Crystal record: La6IrS12 (R-3)

La6IrS12 was built from La6IrO12 (R-3) by replacing O by S.

The geometry is from r2SCAN (our DFT code, 500 eV cutoff) under symmetry constraints. Single-point runs followed with the hybrid HSE06 (our DFT code). Values from PBEsol (our DFT code) follow a separate relaxation.

Computing times, on virtual CPUs of a shared AMD EPYC server
Method | k-points | One run
r2SCAN (our DFT code) | 5×5×5 | 3.1 min on 2 CPUs
r2SCAN (VASP) | 5×5×5 | not given
PBEsol (our DFT code) | 5×5×5 | 1.9 min on 2 CPUs
r2SCAN (our DFT code, second run) | 5×5×5 | 1.8 min on 2 CPUs
HSE06 (our DFT code) | 5×5×5 | 2.2 min on 16 CPUs
One run is the wall time to compute the 19-atom cell from scratch, at fixed geometry with those k-points, plus any analysis of its bands, orbitals and charges, which differs between methods.

r2SCAN tends to overstate a metal's moments. The formation energy's elemental references include the S8 molecule. HSE06 tends to make a metal's bands too wide and its moments too large, so a GGA is often nearer to measurement. The density of states is a broadened average over interpolated bands, and can be 20% or more from the value at the Fermi level itself. The spins were started parallel, and another order may lie lower.

The crystal is trigonal (R-3). Its primitive cell in POSCAR format:
La6IrS12
1.0
3.9095 3.513 6.0847
3.9095 -7.026 0
3.9095 3.513 -6.0847
S La Ir
12 6 1
Direct
0.5603 0.8206 0.4147
0.4397 0.1794 0.5853
0.8206 0.4147 0.5603
0.1794 0.5853 0.4397
0.4147 0.5603 0.8206
0.5853 0.4397 0.1794
0.0556 0.2977 0.9795
0.9444 0.7023 0.0205
0.2977 0.9795 0.0556
0.7023 0.0205 0.9444
0.9795 0.0556 0.2977
0.0205 0.9444 0.7023
0.3023 0.627 0.1373
0.6977 0.373 0.8627
0.627 0.1373 0.3023
0.373 0.8627 0.6977
0.1373 0.3023 0.627
0.8627 0.6977 0.373
0 0 0

Formation energy (eV/atom): r2SCAN gives −1.898, PBEsol gives −1.655
Spin moment per atom (μB): r2SCAN gives 0.15, HSE06 gives 0.16, PBEsol gives 0.09
Volume per atom (Å³): r2SCAN gives 26.39, PBEsol gives 25.22
Density of states within 0.4 eV of E_F (states/eV per atom): r2SCAN gives 0.64, HSE06 gives 0.38, PBEsol gives 0.75

It has no band gap in r2SCAN, and the states at the Fermi level are mainly S p. It has none in HSE06 either.

At 0 K, the machine-learned potential MACE-MPA-0 finds almost no stiffness against one strain.